Computed properties of Cd3SbCl3 (Pm)

Cd3SbCl3 was derived from Zn3SbI3 (Pm) by replacing Zn by Cd, then replacing I by Cl.

How was it computed?
Structure relaxed by r2SCAN in the program VASP. Also run on that structure: the hybrid HSE06 (PySCF). Relaxed separately: PBEsol (VASP).

Computing times, on virtual CPUs of a shared Intel Xeon server
Method | k-points | One run
r2SCAN (VASP) | 3×5×3 | not given
PBEsol (VASP) | 3×5×3 | not given
MS-PBEl (VASP) | 3×5×3 | not given
B3LYP (PySCF) | 2×3×2 | 18 min on 1 CPU
HSE06 (PySCF) | 2×3×2 | 18 min on 1 CPU
One run is the wall time to compute the 7-atom cell from scratch, at fixed geometry with those k-points, plus any analysis of its bands, orbitals and charges, which differs between methods.

An atom moved by 0.8 Å as the cell relaxed, so its bonds may not be those that it was built with. Spin-orbit coupling is left out of the properties listed below, though the crystal holds Sb.

Where are the atoms?
The crystal is monoclinic (Pm). Its primitive cell in fractional coordinates:
a, b, c = 7.184, 4.712, 7.048 Å; α, β, γ = 90°, 101.95°, 90°
Cd 0.046 0 0.9774
Cd 0.4766 0 0.7653
Cd 0.9132 0.5 0.4984
Sb 0.8012 0 0.6282
Cl 0.4003 0 0.0986
Cl 0.9807 0.5 0.1531
Cl 0.2952 0.5 0.663

What is known of its stability?
At 0 K, PBEsol finds a vibration that is very soft or unstable.

What does the calculation predict?
Property | Method and value
Band gap (eV) | r2SCAN gives 0.98, HSE06 gives 1.32, PBEsol gives 0.58
Formation energy (eV/atom) | r2SCAN gives −0.838, PBEsol gives −0.651
Volume per atom (Å³) | r2SCAN gives 33.35, PBEsol gives 32.84
Bulk modulus (GPa) | r2SCAN gives 15, PBEsol gives 12
Harmonic-mean electron mass (m_e) | r2SCAN gives 0.228, PBEsol gives 0.178

In r2SCAN the gap is direct; the valence edge is mainly Sb p. The hybrid B3LYP in the program PySCF disagrees on the band gap, giving 1.75 eV. MS-PBEl in the program VASP disagrees on the volume per atom, giving 36.05 Å³. The machine-learned potential MACE-MPA-0 has no result, as it relaxes the crystal to another structure.